Computed properties of Mo2TiSe3Te3 (P3m1)

This crystal was derived from Zr2TiSe3Te3 (P3m1; itself made from ZrSe2 by substitution) by replacing Zr by Mo.

How was it computed?
The geometry is from r2SCAN+rVV10 (VASP, 450 eV cutoff) under symmetry constraints. Values from rev-vdW-DF2 (VASP) follow a separate relaxation.

Computing times, on virtual CPUs of a shared AMD EPYC server
Method | k-points | One run
r2SCAN+rVV10 (VASP) | 9×9×2 | 4.3 min on 4 CPUs
rev-vdW-DF2 (VASP) | 9×9×2 | 2.2 min on 4 CPUs
HSE06 (VASP) | 8×8×2 | 9.3 min on 16 CPUs
One run is the wall time to compute the 9-atom cell from scratch, at fixed geometry with those k-points, plus any analysis of its bands, orbitals and charges, which differs between methods. HSE06 (VASP) takes its exact exchange from every second k-point along each axis.

A machine-learned potential finds that this structure, once disturbed, distorts and gains at least 92 meV per atom. Optical values are for the mean permittivity over polarisations, from direct transitions, broadened by 0.1 eV or more, and lack excitons, local fields and phonons. They have a k-mesh of their own (12×12×4), which can leave them a few per cent off. Free electrons have Gaussian fillings of 0.2 eV here, and an assumed damping of 0.1 eV. In tests on known metals, the reflectance of orange or red light was typically 5 points off, but up to 30 in coloured ones such as copper and gold. In tests on known crystals, the index and extinction at 193 nm were typically 0.1 off, and at times 0.6.

Where are the atoms?
data_Mo2TiSe3Te3
_symmetry_space_group_name_H-M 'P3m1'
_symmetry_Int_Tables_number 156
_cell_length_a 3.511
_cell_length_b 3.511
_cell_length_c 19.765
_cell_angle_alpha 90
_cell_angle_beta 90
_cell_angle_gamma 120
loop_
_atom_site_label
_atom_site_fract_x
_atom_site_fract_y
_atom_site_fract_z
Ti1 0 0 0.6682
Se1 0.3333 0.6667 0.0795
Se2 0.3333 0.6667 0.4161
Se3 0.6667 0.3333 0.9195
Mo1 0 0 0.9995
Mo2 0 0 0.3376
Te1 0.6667 0.3333 0.2431
Te2 0.6667 0.3333 0.576
Te3 0.3333 0.6667 0.7604

What does the calculation predict?
Property | r2SCAN+rVV10 | rev-vdW-DF2
Formation energy (eV/atom) | −0.490 | −0.431
Volume per atom (Å³) | 23.45 | 22.94
Reflectance at 589 nm (%) | 33.5 | n/a
Refractive index at 589 nm | 2.41 | n/a
Extinction coefficient at 193 nm | 1.65 | n/a

It has no band gap in r2SCAN+rVV10. It has none in HSE06 either.